Relaxed structures: SrMnO3

Biaxial strain was applied to SrMnO3 in the (0001) plane. Positive strain is tensile. Indices refer to the conventional cell of the ordered crystal (P63/mmc). The atoms and the rest of the lattice relaxed, so that the only stress is the imposed one.

SrMnO3 (P63/mmc), spin-polarized, not the ground state, unstable to distortion according to a learned potential, relaxed in PBE (VASP):
{"group": "P6_3/mmc", "cell": {"a": 5.505, "c": 9.187}, "sites": [["Mn", "4f", "1/3", "2/3", 0.1134], ["O", "6g", 0, 0.5, 0], ["O", "6h", 0.1813, 0.3627, 0.25], ["Sr", "2a", 0, 0, 0], ["Sr", "2d", "1/3", "2/3", 0.75]]}

SrMnO3 (P63/mmc), -1.5% biaxial strain in the (0001) plane, spin-polarized, not the ground state, relaxed in PBE (VASP):
{"group": "P6_3/mmc", "cell": {"a": 5.422, "c": 9.256}, "sites": [["Mn", "4f", "1/3", "2/3", 0.1142], ["O", "6g", 0, 0.5, 0], ["O", "6h", 0.1796, 0.3592, 0.25], ["Sr", "2a", 0, 0, 0], ["Sr", "2d", "1/3", "2/3", 0.75]]}

SrMnO3 (P63/mmc), -3% biaxial strain in the (0001) plane, spin-polarized, not the ground state, relaxed in PBE (VASP):
{"group": "P6_3/mmc", "cell": {"a": 5.34, "c": 9.33}, "sites": [["Mn", "4f", "1/3", "2/3", 0.1151], ["O", "6g", 0, 0.5, 0], ["O", "6h", 0.1779, 0.3558, 0.25], ["Sr", "2a", 0, 0, 0], ["Sr", "2d", "1/3", "2/3", 0.75]]}

SrMnO3 (P63/mmc), -4.5% biaxial strain in the (0001) plane, spin-polarized, not the ground state, relaxed in PBE (VASP):
{"group": "P6_3/mmc", "cell": {"a": 5.257, "c": 9.409}, "sites": [["Mn", "4f", "1/3", "2/3", 0.116], ["O", "6g", 0, 0.5, 0], ["O", "6h", 0.1762, 0.3524, 0.25], ["Sr", "2a", 0, 0, 0], ["Sr", "2d", "1/3", "2/3", 0.75]]}

SrMnO3 (P63/mmc), -4.5% biaxial strain in the (0001) plane, other dimensions held, spin-polarized, not the ground state, relaxed in PBE (VASP):
{"group": "P6_3/mmc", "cell": {"a": 5.257, "c": 9.187}, "sites": [["Mn", "4f", "1/3", "2/3", 0.1154], ["O", "6g", 0, 0.5, 0], ["O", "6h", 0.1752, 0.3504, 0.25], ["Sr", "2a", 0, 0, 0], ["Sr", "2d", "1/3", "2/3", 0.75]]}
